Au5Zn4Al (P4/mmm)

The starting structure is a calculated one from the Alexandria database (agm006102312).

Our DFT code relaxed the cell in r2SCAN, with our DFT code's soft PAW datasets, plane waves to 500 eV, Gaussian smearing of 0.1 eV. A copy was also relaxed with PBEsol (our DFT code) and the machine-learned potential PET-MAD-S 1.6.

Computing times, on virtual CPUs of a shared AMD EPYC server
Method | k-points | One run
r2SCAN (our DFT code) | 10×10×2 | 49 s on 1 CPU
r2SCAN (VASP) | 10×10×2 | not given
PBEsol (our DFT code) | 10×10×2 | 37 s on 1 CPU
r2SCAN (our DFT code, second run) | 10×10×2 | 28 s on 1 CPU
HSE06 (our DFT code) | 10×10×2 | 39 s on 6 CPUs
HISS (our DFT code) | 10×10×2 | 43 s on 6 CPUs
PET-MAD-S 1.6 | n/a | under 1 s on 1 CPU
One run is the wall time to compute the 10-atom cell from scratch, at fixed geometry with those k-points, plus any analysis of its bands, orbitals and charges, which differs between methods.

The density of states is a broadened average over interpolated bands, and can be 20% or more from the value at the Fermi level itself.

data_Au5Zn4Al
_symmetry_space_group_name_H-M 'P4/mmm'
_symmetry_Int_Tables_number 123
_cell_length_a 3.175
_cell_length_b 3.175
_cell_length_c 15.567
_cell_angle_alpha 90
_cell_angle_beta 90
_cell_angle_gamma 90
loop_
_atom_site_label
_atom_site_fract_x
_atom_site_fract_y
_atom_site_fract_z
Al1 0.5 0.5 0.5
Zn1 0.5 0.5 0.0994
Zn2 0.5 0.5 0.298
Au1 0 0 0
Au2 0 0 0.1996
Au3 0 0 0.4016

At 0 K, PET-MAD-S 1.6 finds it unstable, with imaginary vibration in a supercell of 40 atoms (down to 29i cm⁻¹).

Formation energy (eV/atom): r2SCAN gives −0.235, PBEsol gives −0.250, PET-MAD-S 1.6 gives −0.223
Volume per atom (Å³): r2SCAN gives 15.69, PBEsol gives 15.43, PET-MAD-S 1.6 gives 15.70
Bulk modulus (GPa): PBEsol gives 142, PET-MAD-S 1.6 gives 109
Density of states at E_F (states/eV per atom): r2SCAN gives 0.23, PBEsol gives 0.24
Highest phonon at Γ (cm⁻¹): PBEsol gives 252, PET-MAD-S 1.6 gives 247

It has no band gap in r2SCAN. It has none in HSE06 or HISS either.